Hexagonal La3RhCd3Sn2 from first principles

La3RhCd3Sn2 was modelled from La3RhIn3Sn2 (P-62m) by replacing In by Cd.

VASP relaxed the cell in r2SCAN, with PBE PAW potentials (Rh_pv, Cd, Sn_d, La), a 450 eV cutoff, Gaussian smearing of 0.1 eV. A copy was also relaxed with PBEsol (VASP) and the machine-learned potential PET-MAD-S 1.6.

Computing times, on virtual CPUs of a shared AMD EPYC server
Method | k-points | One run
r2SCAN (VASP) | 5×5×7 | 3.1 min on 8 CPUs
PBEsol (VASP) | 5×5×7 | 3.1 min on 2 CPUs
mBEEF (VASP) | 5×5×7 | 5.3 min on 4 CPUs
revTPSS (VASP) | 5×5×7 | 10 min on 2 CPUs
PET-MAD-S 1.6 | n/a | under 1 s on 1 CPU
One run is the wall time to compute the 9-atom cell from scratch, at fixed geometry with those k-points, plus any analysis of its bands, orbitals and charges, which differs between methods.

The density of states is a broadened average over interpolated bands, and can be 20% or more from the value at the Fermi level itself.

The crystal is hexagonal (P-62m). Its primitive cell in POSCAR format:
La3RhCd3Sn2
1.0
7.518 0 0
-3.759 6.5108 0
0 0 4.8369
Rh Cd Sn La
1 3 2 3
Direct
0 0 0
0.7721 0 0.5
0.2279 0.2279 0.5
0 0.7721 0.5
0.3333 0.6667 0.5
0.6667 0.3333 0.5
0.3819 0 0
0.6181 0.6181 0
0 0.3819 0

Formation energy (eV/atom): r2SCAN gives −0.726, PBEsol gives −0.652, PET-MAD-S 1.6 gives −0.697
Volume per atom (Å³): r2SCAN gives 26.31, PBEsol gives 25.21, PET-MAD-S 1.6 gives 26.43
Bulk modulus (GPa): PET-MAD-S 1.6 gives 57
Density of states at E_F (states/eV per atom): r2SCAN gives 0.45, PBEsol gives 0.46

It has no band gap in r2SCAN.

At 0 K, PET-MAD-S 1.6 finds no imaginary vibration in a supercell of 72 atoms.